Computed properties of BaAg3In4 (P4/mmm)

The starting structure is a calculated one from the Alexandria database (agm006092989).

Method
Structure relaxed by r2SCAN in our DFT code. Relaxed separately: PBEsol (our DFT code) and the machine-learned potential PET-OMAD-S.

Computing times, on virtual CPUs of a shared AMD EPYC server
Method | k-points | One run
r2SCAN (our DFT code) | 8×8×4 | 73 s on 1 CPU
r2SCAN (VASP) | 8×8×4 | not given
PBEsol (our DFT code) | 8×8×4 | 43 s on 1 CPU
r2SCAN+SOC (our DFT code) | 8×8×4 | 88 s on 2 CPUs
OFR2 (VASP) | 8×8×4 | not given
HSE06 (our DFT code) | 8×8×4 | 88 s on 8 CPUs
HSE12s (our DFT code) | 8×8×4 | 50 s on 8 CPUs
PET-OMAD-S | n/a | under 1 s on 1 CPU
One run is the wall time to compute the 8-atom cell from scratch, at fixed geometry with those k-points, plus any analysis of its bands, orbitals and charges, which differs between methods.

The density of states is a broadened average over interpolated bands, and can be 20% or more from the value at the Fermi level itself.

Properties
Property | Method and value
Formation energy (eV/atom) | r2SCAN gives −0.259, PBEsol gives −0.224, PET-OMAD-S gives −0.206
Bulk modulus (GPa) | PBEsol gives 55, PET-OMAD-S gives 52
Density of states within 0.4 eV of E_F (states/eV per atom) | r2SCAN gives 0.42, PBEsol gives 0.43

Stability
At 0 K, PBEsol finds no imaginary vibration at the zone centre.

Structure
The crystal is tetragonal (P4/mmm). Its primitive cell in extended XYZ format, in Å:
8
Lattice="4.6966 0 0 0 4.6966 0 0 0 9.3383" pbc="T T T"
Ag 0 0 4.669
Ag 2.348 2.348 1.382
Ag 2.348 2.348 7.956
In 0 2.348 3.047
In 0 2.348 6.292
In 2.348 0 3.047
In 2.348 0 6.292
Ba 0 0 0